Relaxed structures: SiS2

Shear strain was applied to SiS2 between [11-20] and [0001]. The strain is the decrease of the right angle between them, in hundredths of a radian. Only the atoms relaxed in the strained cells.

SiS2 (P-3m1), +1.2% shear strain between [11-20] and [0001], relaxed in r2SCAN+rVV10 (VASP):
{"group": "P-1", "cell": {"a": 3.28, "b": 3.28, "c": 5.882, "alpha": 90.34, "beta": 90.34, "gamma": 120.0}, "sites": [["S", "2i", 0.3377, 0.671, 0.2232], ["Si", "1a", 0, 0, 0]]}

SiS2 (P-3m1), +1.2% shear strain between [11-20] and [0001], relaxed in rev-vdW-DF2 (Quantum ESPRESSO):
{"group": "P-1", "cell": {"a": 3.295, "b": 3.295, "c": 5.84, "alpha": 90.34, "beta": 90.34, "gamma": 120.0}, "sites": [["S", "2i", 0.3377, 0.671, 0.2276], ["Si", "1a", 0, 0, 0]]}

SiS2 (P-3m1), +1.2% shear strain between [11-20] and [0001], relaxed in LDA (GPAW):
{"group": "P-1", "cell": {"a": 3.25, "b": 3.25, "c": 5.703, "alpha": 90.34, "beta": 90.34, "gamma": 120.0}, "sites": [["S", "2i", 0.3378, 0.671, 0.2311], ["Si", "1a", 0, 0, 0]]}

SiS2 (P-3m1), +1.2% shear strain between [11-20] and [0001], relaxed in optB88-vdW (SIESTA):
{"group": "P-1", "cell": {"a": 3.338, "b": 3.338, "c": 5.853, "alpha": 90.34, "beta": 90.34, "gamma": 120.0}, "sites": [["S", "2i", 0.3376, 0.6709, 0.2298], ["Si", "1a", 0, 0, 0]]}

SiS2 (P-3m1), +2.4% shear strain between [11-20] and [0001], relaxed in r2SCAN+rVV10 (VASP):
{"group": "P-1", "cell": {"a": 3.28, "b": 3.28, "c": 5.882, "alpha": 90.69, "beta": 90.69, "gamma": 120.0}, "sites": [["S", "2i", 0.3422, 0.6754, 0.2232], ["Si", "1a", 0, 0, 0]]}

SiS2 (P-3m1), +2.4% shear strain between [11-20] and [0001], relaxed in rev-vdW-DF2 (Quantum ESPRESSO):
{"group": "P-1", "cell": {"a": 3.295, "b": 3.295, "c": 5.841, "alpha": 90.69, "beta": 90.69, "gamma": 120.0}, "sites": [["S", "2i", 0.3421, 0.6753, 0.2276], ["Si", "1a", 0, 0, 0]]}

SiS2 (P-3m1), +2.4% shear strain between [11-20] and [0001], relaxed in LDA (GPAW):
{"group": "P-1", "cell": {"a": 3.25, "b": 3.25, "c": 5.703, "alpha": 90.69, "beta": 90.69, "gamma": 120.0}, "sites": [["S", "2i", 0.3421, 0.6753, 0.2311], ["Si", "1a", 0, 0, 0]]}

SiS2 (P-3m1), +2.4% shear strain between [11-20] and [0001], relaxed in optB88-vdW (SIESTA):
{"group": "P-1", "cell": {"a": 3.338, "b": 3.338, "c": 5.853, "alpha": 90.69, "beta": 90.69, "gamma": 120.0}, "sites": [["S", "2i", 0.3419, 0.6752, 0.2298], ["Si", "1a", 0, 0, 0]]}

SiS2 (P-3m1), +3.6% shear strain between [11-20] and [0001], relaxed in r2SCAN+rVV10 (VASP):
{"group": "P-1", "cell": {"a": 3.28, "b": 3.28, "c": 5.882, "alpha": 91.03, "beta": 91.03, "gamma": 119.99}, "sites": [["S", "2i", 0.3466, 0.6798, 0.2233], ["Si", "1a", 0, 0, 0]]}

SiS2 (P-3m1), +3.6% shear strain between [11-20] and [0001], relaxed in rev-vdW-DF2 (Quantum ESPRESSO):
{"group": "P-1", "cell": {"a": 3.295, "b": 3.295, "c": 5.841, "alpha": 91.03, "beta": 91.03, "gamma": 119.99}, "sites": [["S", "2i", 0.3465, 0.6796, 0.2276], ["Si", "1a", 0, 0, 0]]}

SiS2 (P-3m1), +3.6% shear strain between [11-20] and [0001], relaxed in LDA (GPAW):
{"group": "P-1", "cell": {"a": 3.25, "b": 3.25, "c": 5.703, "alpha": 91.03, "beta": 91.03, "gamma": 119.99}, "sites": [["S", "2i", 0.3465, 0.6796, 0.2311], ["Si", "1a", 0, 0, 0]]}

SiS2 (P-3m1), +3.6% shear strain between [11-20] and [0001], relaxed in optB88-vdW (SIESTA):
{"group": "P-1", "cell": {"a": 3.338, "b": 3.338, "c": 5.854, "alpha": 91.03, "beta": 91.03, "gamma": 119.99}, "sites": [["S", "2i", 0.3463, 0.6794, 0.2298], ["Si", "1a", 0, 0, 0]]}
